Relaxed structures: Pb2SSe

In Pb2SSe, every Pb atom was replaced by Zn, Ge, Cd or Sn. Each began in the structure of Pb2SSe, and the atoms and the lattice relaxed within its symmetry.

Zn2SSe (R-3m), unstable to distortion according to a learned potential, relaxed in PBEsol:
{"group": "R-3m", "cell": {"a": 3.625, "c": 35.903}, "sites": [["S", "6c", 0, 0, 0.1267], ["Se", "6c", 0, 0, 0.3766], ["Zn", "3a", 0, 0, 0], ["Zn", "3b", 0, 0, 0.5], ["Zn", "6c", 0, 0, 0.2456]]}

Ge2SSe (R-3m), unstable to distortion according to a learned potential, relaxed in PBEsol:
{"group": "R-3m", "cell": {"a": 3.855, "c": 37.728}, "sites": [["Ge", "3a", 0, 0, 0], ["Ge", "3b", 0, 0, 0.5], ["Ge", "6c", 0, 0, 0.2463], ["S", "6c", 0, 0, 0.1268], ["Se", "6c", 0, 0, 0.3769]]}

Cd2SSe (R-3m), relaxed in PBEsol:
{"group": "R-3m", "cell": {"a": 3.894, "c": 38.27}, "sites": [["Cd", "3a", 0, 0, 0], ["Cd", "3b", 0, 0, 0.5], ["Cd", "6c", 0, 0, 0.2466], ["S", "6c", 0, 0, 0.1267], ["Se", "6c", 0, 0, 0.3767]]}

Sn2SSe (R-3m), relaxed in PBEsol:
{"group": "R-3m", "cell": {"a": 4.136, "c": 40.456}, "sites": [["S", "6c", 0, 0, 0.1268], ["Se", "6c", 0, 0, 0.3768], ["Sn", "3a", 0, 0, 0], ["Sn", "3b", 0, 0, 0.5], ["Sn", "6c", 0, 0, 0.2464]]}

Sn2SSe (R-3m), held on the lattice of Pb2SSe, relaxed in PBEsol:
{"group": "R-3m", "cell": {"a": 4.243, "c": 41.572}, "sites": [["S", "6c", 0, 0, 0.1266], ["Se", "6c", 0, 0, 0.3767], ["Sn", "3a", 0, 0, 0], ["Sn", "3b", 0, 0, 0.5], ["Sn", "6c", 0, 0, 0.2467]]}
